Crystal record: HfPtSe2Te2 (P2/m)

The starting structure is that of PtSe2 (P-3m1), with half of the Pt replaced by Hf and half of the Se replaced by Te in one ordered arrangement.

The geometry is from PBE+D3(BJ) (VASP, 450 eV cutoff) under symmetry constraints. Single-point runs followed with r2SCAN+rVV10 (VASP).

Computing times, on virtual CPUs of a shared server
Method | k-points | One run
PBE+D3(BJ) (VASP) | 7×11×7 | 1.7 min on 6 CPUs
r2SCAN+rVV10 (VASP) | 7×11×7 | 9.1 min on 4 CPUs
One run is the wall time to compute the 6-atom cell from scratch, at fixed geometry with those k-points, plus any analysis of its bands, orbitals and charges, which differs between methods.

A machine-learned potential finds that this structure, once disturbed, distorts and gains at least 41 meV per atom. The density of states is a broadened average over interpolated bands, and can be 20% or more from the value at the Fermi level itself.

The crystal is monoclinic (P2/m). Its primitive cell in POSCAR format:
HfPtSe2Te2
1.0
6.0602 0 0.0892
0 3.8101 0
0.1005 0 6.2744
Se Te Hf Pt
2 2 1 1
Direct
0.7647 0 0.6503
0.2353 0 0.3497
0.309 0.5 0.823
0.691 0.5 0.177
0 0 0
0 0.5 0.5

Method | Formation energy (eV/atom) | Volume per atom (Å³) | Density of states at E_F (states/eV per atom)
PBE+D3(BJ) | −0.587 | 24.14 | 0.30
r2SCAN+rVV10 | n/a | n/a | 0.23

It has no band gap in PBE+D3(BJ). Local-orbital optB88-vdW in the program CP2K disagrees on the volume per atom, giving 26.63 Å³.